Relaxed structures: FeNi3B4

In FeNi3B4, one Fe atom in 4 was replaced by Co or Mo. All runs used one cell of 32 atoms, in which the atoms and the lattice relaxed.

Co substituting for Fe in FeNi3B4 (Pm), 1 in 4, spin-polarized, relaxed in PBEsol:
32
Lattice="0 -5.9345 0 2.1414 2.9672 5.3683 -5.6671 0 5.3742" pbc="T T T"
B 0.094 -2.967 1.519
B 0.087 0 1.515
Ni -1.837 -2.967 2.313
Ni -1.84 0 2.309
Ni 0.105 -4.456 3.06
Ni 0.105 -1.479 3.06
B -1.811 -4.451 3.874
B -1.811 -1.484 3.874
B -2.792 -2.967 4.237
B 1.11 -2.967 4.232
B -2.795 0 4.228
B 1.131 0 4.219
Fe -4.723 -2.967 4.981
Fe -0.825 -2.967 4.979
Fe -4.713 0 4.982
Co -0.799 0 4.966
Ni -2.748 -4.45 5.775
Ni -2.748 -1.485 5.775
Ni 1.145 -1.479 5.771
Ni 1.145 1.479 5.771
B -4.673 -4.453 6.493
B -4.673 -1.482 6.493
B -0.767 -1.481 6.489
B -0.767 1.481 6.489
B -1.673 -2.967 6.885
B -1.672 0 6.891
Ni -3.602 -2.967 7.685
Ni -3.603 0 7.673
Ni -1.654 -1.484 8.426
Ni -1.654 1.484 8.426
B -3.576 -1.486 9.244
B -3.576 1.486 9.244

Mo substituting for Fe in FeNi3B4 (Pm), 1 in 4, spin-polarized, relaxed in PBEsol:
32
Lattice="0 -5.9424 0 2.1669 2.9712 5.4371 -5.7333 0 5.4427" pbc="T T T"
B 0.085 -2.971 1.498
B 0.111 0 1.564
Ni -1.87 -2.971 2.291
Ni -1.836 0 2.379
Ni 0.141 -4.388 3.054
Ni 0.141 -1.554 3.054
B -1.887 -4.418 3.876
B -1.887 -1.525 3.876
B 1.214 0 4.239
B -2.846 -2.971 4.264
B 1.139 -2.971 4.293
B -2.877 0 4.264
Mo -0.789 0 5.034
Fe -4.768 -2.971 5.052
Fe -0.834 -2.971 5.057
Fe -4.77 0 5.067
Ni -2.801 -4.425 5.848
Ni -2.801 -1.518 5.848
Ni 1.21 -1.545 5.858
Ni 1.21 1.545 5.858
B -4.719 -4.455 6.571
B -4.719 -1.487 6.571
B -0.786 -1.518 6.64
B -0.786 1.518 6.64
B -1.702 -2.971 7.009
B -1.712 0 7.035
Ni -3.651 -2.971 7.771
Ni -3.648 0 7.759
Ni -1.707 -1.489 8.545
Ni -1.707 1.489 8.545
B -3.607 -1.495 9.359
B -3.607 1.495 9.359
